Relaxed structures: GeGa2Te4

Biaxial strain was applied to GeGa2Te4 in the (0001) plane. Positive strain is tensile. Indices refer to the conventional cell of the ordered crystal (R-3m). The atoms and the rest of the lattice relaxed, so that the only stress is the imposed one.

GeGa2Te4 (R-3m), unstable to distortion according to a learned potential, relaxed in rev-vdW-DF2 (VASP):
{"group": "R-3m", "cell": {"a": 4.092, "c": 39.39}, "sites": [["Ga", "6c", 0, 0, 0.4262], ["Ge", "3a", 0, 0, 0], ["Te", "6c", 0, 0, 0.1281], ["Te", "6c", 0, 0, 0.29]]}

GeGa2Te4 (R-3m), unstable to distortion according to a learned potential, relaxed in LDA (CP2K):
{"group": "R-3m", "cell": {"a": 4.028, "c": 38.671}, "sites": [["Ga", "6c", 0, 0, 0.4262], ["Ge", "3a", 0, 0, 0], ["Te", "6c", 0, 0, 0.1283], ["Te", "6c", 0, 0, 0.2901]]}

GeGa2Te4 (R-3m), +0.8% biaxial strain in the (0001) plane, relaxed in rev-vdW-DF2 (VASP):
{"group": "R-3m", "cell": {"a": 4.125, "c": 39.015}, "sites": [["Ga", "6c", 0, 0, 0.4265], ["Ge", "3a", 0, 0, 0], ["Te", "6c", 0, 0, 0.1285], ["Te", "6c", 0, 0, 0.2899]]}

GeGa2Te4 (R-3m), +0.8% biaxial strain in the (0001) plane, relaxed in LDA (CP2K):
{"group": "R-3m", "cell": {"a": 4.061, "c": 38.246}, "sites": [["Ga", "6c", 0, 0, 0.4265], ["Ge", "3a", 0, 0, 0], ["Te", "6c", 0, 0, 0.1287], ["Te", "6c", 0, 0, 0.2899]]}

GeGa2Te4 (R-3m), +1.6% biaxial strain in the (0001) plane, relaxed in rev-vdW-DF2 (VASP):
{"group": "R-3m", "cell": {"a": 4.157, "c": 38.438}, "sites": [["Ga", "6c", 0, 0, 0.427], ["Ge", "3a", 0, 0, 0], ["Te", "6c", 0, 0, 0.1293], ["Te", "6c", 0, 0, 0.2897]]}

GeGa2Te4 (R-3m), +1.6% biaxial strain in the (0001) plane, relaxed in LDA (CP2K):
{"group": "R-3m", "cell": {"a": 4.093, "c": 37.685}, "sites": [["Ga", "6c", 0, 0, 0.4271], ["Ge", "3a", 0, 0, 0], ["Te", "6c", 0, 0, 0.1296], ["Te", "6c", 0, 0, 0.2896]]}

GeGa2Te4 (R-3m), +2.4% biaxial strain in the (0001) plane, relaxed in rev-vdW-DF2 (VASP):
{"group": "R-3m", "cell": {"a": 4.19, "c": 37.7}, "sites": [["Ga", "6c", 0, 0, 0.4277], ["Ge", "3a", 0, 0, 0], ["Te", "6c", 0, 0, 0.1306], ["Te", "6c", 0, 0, 0.2892]]}

GeGa2Te4 (R-3m), +2.4% biaxial strain in the (0001) plane, relaxed in LDA (CP2K):
{"group": "R-3m", "cell": {"a": 4.125, "c": 37.092}, "sites": [["Ga", "6c", 0, 0, 0.4275], ["Ge", "3a", 0, 0, 0], ["Te", "6c", 0, 0, 0.1305], ["Te", "6c", 0, 0, 0.2892]]}

GeGa2Te4 (R-3m), +2.4% biaxial strain in the (0001) plane, other dimensions held, relaxed in rev-vdW-DF2 (VASP):
{"group": "R-3m", "cell": {"a": 4.19, "c": 39.391}, "sites": [["Ga", "6c", 0, 0, 0.4256], ["Ge", "3a", 0, 0, 0], ["Te", "6c", 0, 0, 0.1266], ["Te", "6c", 0, 0, 0.2907]]}

GeGa2Te4 (R-3m), +2.4% biaxial strain in the (0001) plane, other dimensions held, relaxed in LDA (CP2K):
{"group": "R-3m", "cell": {"a": 4.125, "c": 38.669}, "sites": [["Ga", "6c", 0, 0, 0.4256], ["Ge", "3a", 0, 0, 0], ["Te", "6c", 0, 0, 0.1268], ["Te", "6c", 0, 0, 0.2907]]}
